Relaxed structures: Ni2GeSi

A uniaxial stress strained Ni2GeSi along [010]. Positive strain is tensile. Indices refer to the conventional cell of the ordered crystal (Pmn21). The atoms and the rest of the lattice relaxed, so that the only stress is the imposed one.

Ni2GeSi (Pmn21), -1% uniaxial strain along [010], relaxed in PBEsol (VASP):
{"group": "Pmn2_1", "cell": {"a": 3.395, "b": 5.198, "c": 5.633}, "sites": [["Ge", "2a", 0, 0.4346, 0.087], ["Ni", "2a", 0, 0.2475, 0.6884], ["Ni", "2a", 0, 0.7696, 0.8126], ["Si", "2a", 0, 0.9339, 0.4121]]}

Ni2GeSi (Pmn21), +1% uniaxial strain along [010], relaxed in PBEsol (VASP):
{"group": "Pmn2_1", "cell": {"a": 3.35, "b": 5.303, "c": 5.631}, "sites": [["Ge", "2a", 0, 0.4358, 0.0844], ["Ni", "2a", 0, 0.2456, 0.6878], ["Ni", "2a", 0, 0.7701, 0.8131], ["Si", "2a", 0, 0.934, 0.4146]]}

Ni2GeSi (Pmn21), +2% uniaxial strain along [010], relaxed in PBEsol (VASP):
{"group": "Pmn2_1", "cell": {"a": 3.33, "b": 5.356, "c": 5.619}, "sites": [["Ge", "2a", 0, 0.4368, 0.0835], ["Ni", "2a", 0, 0.2445, 0.6873], ["Ni", "2a", 0, 0.771, 0.8136], ["Si", "2a", 0, 0.9336, 0.4156]]}

Ni2GeSi (Pmn21), +2% uniaxial strain along [010], other dimensions held, relaxed in PBEsol (VASP):
{"group": "Pmn2_1", "cell": {"a": 3.372, "b": 5.356, "c": 5.634}, "sites": [["Ge", "2a", 0, 0.4369, 0.0848], ["Ni", "2a", 0, 0.2443, 0.688], ["Ni", "2a", 0, 0.7704, 0.8129], ["Si", "2a", 0, 0.9344, 0.4142]]}
